Relaxed structures: AlGaN2

A uniaxial stress strained AlGaN2 along [110]. Positive strain is tensile. Indices refer to the conventional cell of the ordered crystal (P4/mmm). On the cubic axes of the simpler crystal in which Al and Ga aren't told apart, [110] is of the type <100>. The atoms and the rest of the lattice relaxed, so that the only stress is the imposed one.

AlGaN2 (P4/mmm), -0.5% uniaxial strain along [110], relaxed in PBEsol (VASP):
{"group": "Cmmm", "cell": {"a": 4.119, "b": 4.146, "c": 4.149}, "sites": [["Al", "2a", 0, 0, 0], ["Ga", "2c", 0, 0.5, 0.5], ["N", "2b", 0, 0.5, 0], ["N", "2d", 0, 0, 0.5]]}

AlGaN2 (P4/mmm), +0.5% uniaxial strain along [110], relaxed in PBEsol (VASP):
{"group": "Cmmm", "cell": {"a": 4.133, "b": 4.16, "c": 4.137}, "sites": [["Al", "2a", 0, 0, 0], ["Ga", "2c", 0, 0.5, 0.5], ["N", "2b", 0, 0.5, 0], ["N", "2d", 0, 0, 0.5]]}

AlGaN2 (P4/mmm), +1% uniaxial strain along [110], relaxed in PBEsol (VASP):
{"group": "Cmmm", "cell": {"a": 4.127, "b": 4.181, "c": 4.131}, "sites": [["Al", "2a", 0, 0, 0], ["Ga", "2c", 0, 0.5, 0.5], ["N", "2b", 0, 0.5, 0], ["N", "2d", 0, 0, 0.5]]}

AlGaN2 (P4/mmm), +1% uniaxial strain along [110], other dimensions held, relaxed in PBEsol (VASP):
{"group": "Cmmm", "cell": {"a": 4.14, "b": 4.181, "c": 4.143}, "sites": [["Al", "2a", 0, 0, 0], ["Ga", "2c", 0, 0.5, 0.5], ["N", "2b", 0, 0.5, 0], ["N", "2d", 0, 0, 0.5]]}
